CsKZn2As2 (P-3m1)

The starting structure is a calculated one from the Alexandria database (agm004754170).

Structure relaxed by PBEsol in the program VASP. Relaxed separately: the hybrid HSE06 (VASP), the machine-learned potential PET-OMat-S and r2SCAN (GPAW).

Computing times, on virtual CPUs of a shared Intel Xeon server
Method | k-points | One run
PBEsol (VASP) | 7×7×3 | not given
r2SCAN (GPAW) | 7×7×3 | 4.2 min on 4 CPUs
B1WC (VASP) | 4×4×2 | not given
HSE06 (VASP) | 4×4×2 | not given
PET-OMat-S | n/a | under 1 s on 1 CPU
One run is the wall time to compute the 6-atom cell from scratch, at fixed geometry with those k-points, plus any analysis of its bands, orbitals and charges, which differs between methods. Semilocal runs correct the energies, forces and stresses of B1WC (VASP) and HSE06 (VASP) for a coarse k-mesh, and a single run's time leaves them out.

The HSE06 k-mesh is coarse, which can put its gap about 0.1 eV off.

The crystal is trigonal, P-3m1 (No. 164), with a = 4.213 Å, c = 10.869 Å. Its sites are K 1b (0, 0, 1/2); Zn 2d (1/3, 2/3, 0.2676); As 2d (2/3, 1/3, 0.2656); Cs 1a (0, 0, 0).

Band gap (eV): PBEsol gives 0.37, HSE06 gives 1.04, r2SCAN gives 0.82
Formation energy (eV/atom): PBEsol gives −0.426, HSE06 gives −0.542, PET-OMat-S gives −0.453, r2SCAN gives −0.590
Volume per atom (Å³): PBEsol gives 27.85, HSE06 gives 29.27, PET-OMat-S gives 29.65, r2SCAN gives 28.37
Bulk modulus (GPa): PBEsol gives 34, PET-OMat-S gives 27, r2SCAN gives 35
Harmonic-mean electron mass (m_e): PBEsol gives 0.046, HSE06 gives 0.101, r2SCAN gives 0.092
Harmonic-mean hole mass (m_e): PBEsol gives 0.08, HSE06 gives 0.15, r2SCAN gives 0.14
Shear modulus (GPa): PBEsol gives 23, PET-OMat-S gives 20, r2SCAN gives 25
Debye temperature from elasticity (K): PBEsol gives 248, PET-OMat-S gives 232, r2SCAN gives 256

In PBEsol the gap is direct; the valence edge is mainly As p and Zn p; the conduction edge is mainly As s and Zn s. Local-orbital BLYP in the program SIESTA disagrees on the band gap, giving 0.06 eV. MS-PBEl in the program VASP has no result, as its relaxation didn't settle in 14 steps.

At 0 K, PBEsol finds no imaginary vibration at the zone centre.